Cubic TbAg2Ga from first principles

The starting structure is that of TbAg2Al (Fm-3m), with Al replaced by Ga.

Method
PBEsol: plane-wave DFT (VASP), gave the structure
PET-OMat-S: machine-learned potential, relaxed for itself

Computing times, on virtual CPUs of a shared server
Method | k-points | One run
PBEsol (VASP) | 9×9×9 | 2.7 min on 2 CPUs
PET-OMat-S | n/a | under 1 s on 1 CPU
One run is the wall time to compute the 4-atom cell from scratch, at fixed geometry with those k-points, plus any analysis of its bands, orbitals and charges, which differs between methods.

A machine-learned potential finds that this structure, once disturbed, distorts and gains at least 12 meV per atom. The density of states is a broadened average over interpolated bands, and can be 20% or more from the value at the Fermi level itself. PBEsol: Without U the 4f levels lie too near the Fermi level. The Fermi velocity is from interpolated bands, which at times puts it 10 to 20% too low. Bulk TbAg2Ga was computed with parallel spins. At its relaxed geometry under PBEsol, one antiparallel start ends about 20 meV per magnetic atom higher, and no other order was tried. The k-mesh alone can make changes of about 3% in the density of states, so its trend here is hardly resolved.

Structure
The crystal is cubic (Fm-3m). Its primitive cell in JSON:
{"lattice_angstrom": [[3.3699, 2.3829, 2.3829], [3.3699, 2.3829, -2.3829], [0.0, 4.7658, 0.0]], "species": ["Ga", "Ag", "Ag", "Tb"], "fractional": [[0.5, 0.5, 0.5], [0.75, 0.75, 0.75], [0.25, 0.25, 0.25], [0.0, 0.0, 0.0]]}

Properties
Formation energy (eV/atom): PBEsol gives −0.309, PET-OMat-S gives −0.324
Spin moment per atom (μB): PBEsol gives 1.48
Volume per atom (Å³): PBEsol gives 19.13, PET-OMat-S gives 20.04
Bulk modulus (GPa): PET-OMat-S gives 75
Density of states at E_F (states/eV per atom): PBEsol gives 1.98
Mean Fermi velocity (10⁵ m/s): PBEsol gives 1.3

It has no band gap in PBEsol, and the states at the Fermi level are mainly Tb f.

Stability
At 0 K, PET-OMat-S finds it unstable, with imaginary vibration in a supercell of 32 atoms (down to 34i cm⁻¹).